Trigonal Mg2Pb3SSe4 from first principles

Mg2Pb3SSe4 was built from Mg2Zn3SSe4 (R3m; itself made from Zn5SSe4 by substitution) by replacing Zn by Pb.

How was it computed?
The geometry is from HSE06 (VASP, 450 eV cutoff) under symmetry constraints. Single-point runs followed with G0W0@r2SCAN (VASP).

Computing times, on virtual CPUs of a shared AMD EPYC server
Method | k-points | One run
HSE06 (VASP) | 3×3×3 | 4.9 min on 16 CPUs
r2SCAN (VASP) | 7×7×7 | 3.1 min on 12 CPUs
mTASK (VASP) | 7×7×7 | 5.1 min on 6 CPUs
G0W0@r2SCAN (VASP) | 3×3×3 | 55 min on 16 CPUs
One run is the wall time to compute the 10-atom cell from scratch, at fixed geometry with those k-points, plus any analysis of its bands, orbitals and charges, which differs between methods. Semilocal runs correct the energies, forces and stresses of HSE06 (VASP) for a coarse k-mesh, and a single run's time leaves them out.

An atom moved by 1.0 Å as the cell relaxed, so its bonds may not be those that it was built with. A machine-learned potential finds that this structure, once disturbed, distorts and gains at least 87 meV per atom. The G0W0@r2SCAN k-mesh misses a band edge, which was reached by a step of 0.36 eV along the r2SCAN bands. Spin-orbit coupling is left out of the properties listed below, though the crystal holds Pb. The formation energy's elemental references include the S8 molecule. The HSE06 k-mesh is coarse, which can put its gap about 0.1 eV off.

Where are the atoms?
{"space_group": "R3m (No. 160, hexagonal axes)", "abc_angstrom": [4.279, 4.279, 61.626], "angles": [90, 90, 120], "sites": [["Mg", "3a", 0, 0, 0.8061], ["Mg", "3a", 0, 0, 0.1933], ["S", "3a", 0, 0, 0.0536], ["Pb", "3a", 0, 0, 0.0031], ["Pb", "3a", 0, 0, 0.4079], ["Pb", "3a", 0, 0, 0.5935], ["Se", "3a", 0, 0, 0.4608], ["Se", "3a", 0, 0, 0.8493], ["Se", "3a", 0, 0, 0.2367], ["Se", "3a", 0, 0, 0.6457]]}

What does the calculation predict?
Band gap (eV): HSE06 gives 1.25, G0W0@r2SCAN gives 1.37
Formation energy (eV/atom): HSE06 gives −0.783
Volume per atom (Å³): HSE06 gives 32.58

In HSE06 the gap is indirect. All-electron LDA in the program FLEUR disagrees on the band gap, giving 0.62 eV. mTASK in the program VASP disagrees on the band gap, giving 1.96 eV.

What is known of its stability?
At 0 K, the machine-learned potential PET-OMat-S finds a vibration that is very soft or unstable.